Relaxed structures: HfN

In HfN, one N atom in 16 was replaced by C or S. All runs used one cell of 32 atoms, in which the atoms and the lattice relaxed.

S substituting for N in HfN (Fm-3m), 1 in 16, relaxed in PBEsol (GPAW):
{"group": "Im-3m", "cell": {"a": 9.103}, "sites": [["Hf", "8c", 0.25, 0.25, 0.25], ["Hf", "12d", 0, 0.25, 0.5], ["Hf", "12e", 0, 0, 0.2677], ["N", "6b", 0, 0, 0.5], ["N", "24h", 0, 0.2502, 0.2502], ["S", "2a", 0, 0, 0]]}
